Relaxed structures: BiSI

Films of BiSI with (010) faces were cut to different thicknesses. Each has the bulk's composition, and bare surfaces. The in-plane lattice was held at the bulk's, and all atoms relaxed.

BiSI (Pnma), relaxed in r2SCAN (VASP):
{"group": "Pnma", "cell": {"a": 8.773, "b": 4.197, "c": 10.683}, "sites": [["Bi", "4c", 0.1186, 0.75, 0.1239], ["I", "4c", 0.0156, 0.75, 0.6769], ["S", "4c", 0.1588, 0.25, 0.9587]]}

The (010) surface of BiSI (Pnma), 4.2 Å film, relaxed in r2SCAN (VASP):
12
Lattice="10.6806 0 0 0 8.7748 0 0 0 15.0889" pbc="T T F"
S 10.18 0.386 5.858
S 5.841 4.773 5.858
I 3.6 0.876 6.526
I 1.74 5.264 6.526
Bi 6.112 2.769 7.428
Bi 9.909 7.156 7.428
Bi 0.772 1.618 7.661
Bi 4.568 6.006 7.661
I 8.94 3.511 8.563
I 7.081 7.899 8.563
S 4.84 4.002 9.23
S 0.5 8.389 9.23

The (010) surface of BiSI (Pnma), 6.3 Å film, relaxed in r2SCAN (VASP):
18
Lattice="10.6806 0 0 0 8.7748 0 0 0 17.1778" pbc="T T F"
S 10.276 1.405 6.457
S 5.744 5.792 6.457
I 2.071 4.05 6.574
I 3.269 8.437 6.574
Bi 6.567 3.552 6.657
Bi 9.454 7.939 6.657
Bi 1.506 1.263 8.589
S 4.928 3.02 8.589
I 8.87 4.182 8.589
Bi 3.834 5.651 8.589
S 0.412 7.408 8.589
I 7.151 8.57 8.589
Bi 6.567 3.552 10.52
Bi 9.454 7.939 10.52
I 2.071 4.05 10.604
I 3.269 8.437 10.604
S 10.276 1.405 10.72
S 5.744 5.792 10.72

The (010) surface of BiSI (Pnma), 6.3 Å film, relaxed in PBEsol (VASP):
18
Lattice="10.3033 0 0 0 8.449 0 0 0 17.1778" pbc="T T F"
S 9.86 1.363 6.437
S 5.595 5.587 6.437
I 1.933 3.945 6.599
I 3.218 8.17 6.599
Bi 6.395 3.325 6.689
Bi 9.06 7.549 6.689
Bi 1.402 1.324 8.589
S 4.705 2.871 8.589
I 8.67 4.036 8.589
Bi 3.75 5.549 8.589
S 0.446 7.095 8.589
I 6.785 8.26 8.589
Bi 6.395 3.325 10.488
Bi 9.06 7.549 10.488
I 1.933 3.945 10.579
I 3.218 8.17 10.579
S 9.86 1.363 10.741
S 5.595 5.587 10.741

The (010) surface of BiSI (Pnma), 8.4 Å film, relaxed in r2SCAN (VASP):
24
Lattice="10.6806 0 0 0 8.7748 0 0 0 19.2667" pbc="T T F"
S 10.203 0.997 6.209
S 5.818 5.384 6.209
I 1.931 3.897 6.408
I 3.409 8.284 6.408
Bi 6.739 3.139 6.921
Bi 9.282 7.526 6.921
Bi 1.331 0.938 8.041
Bi 4.01 5.325 8.041
I 8.854 4.317 8.583
I 7.167 8.705 8.583
S 4.963 2.909 8.7
S 0.377 7.297 8.7
S 10.303 1.478 10.567
S 5.718 5.866 10.567
I 3.514 0.07 10.684
I 1.827 4.458 10.684
Bi 6.671 3.45 11.226
Bi 9.35 7.837 11.226
Bi 1.399 1.249 12.346
Bi 3.942 5.636 12.346
I 7.271 0.491 12.859
I 8.75 4.878 12.859
S 4.863 3.391 13.057
S 0.477 7.778 13.057

The (010) surface of BiSI (Pnma), 8.4 Å film, relaxed in PBEsol (VASP):
24
Lattice="10.3033 0 0 0 8.449 0 0 0 19.2667" pbc="T T F"
S 9.733 1.062 6.274
S 5.722 5.286 6.274
I 1.817 3.868 6.415
I 3.335 8.093 6.415
Bi 6.562 3.001 6.995
Bi 8.892 7.225 6.995
Bi 1.261 1.065 8.09
Bi 3.891 5.29 8.09
S 4.721 2.803 8.716
I 8.596 4.201 8.731
S 0.431 7.027 8.716
I 6.859 8.426 8.731
I 3.445 0.023 10.535
I 1.707 4.248 10.535
S 9.873 1.422 10.551
S 5.582 5.646 10.551
Bi 6.413 3.159 11.176
Bi 9.042 7.384 11.176
Bi 1.411 1.224 12.272
Bi 3.741 5.448 12.272
I 6.968 0.356 12.852
I 8.487 4.581 12.852
S 4.582 3.163 12.993
S 0.57 7.387 12.993
